Relaxed structures: CoPt

Films of CoPt were cut with (110) or (101) faces. Each has the bulk's composition, and bare surfaces. Indices refer to the conventional cell of the ordered crystal (P4/mmm). On the cubic axes of the simpler crystal in which Co and Pt aren't told apart, (110) is of the type {100} and (101) is of the type {111}. The in-plane lattice was held at the bulk's, and all atoms relaxed.

The (110) surface of CoPt (P4/mmm), 11.4 Å film, spin-polarized, relaxed in PBE (VASP):
12
Lattice="3.7257 0 0 0 3.8056 0 0 0 22.5184" pbc="T T F"
Pt 1.863 0 6.512
Co 0 1.903 6.61
Co 0 0 8.322
Pt 1.863 1.903 8.414
Pt 1.863 0 10.305
Co 0 1.903 10.342
Co 0 0 12.176
Pt 1.863 1.903 12.213
Pt 1.863 0 14.105
Co 0 1.903 14.197
Co 0 0 15.908
Pt 1.863 1.903 16.007
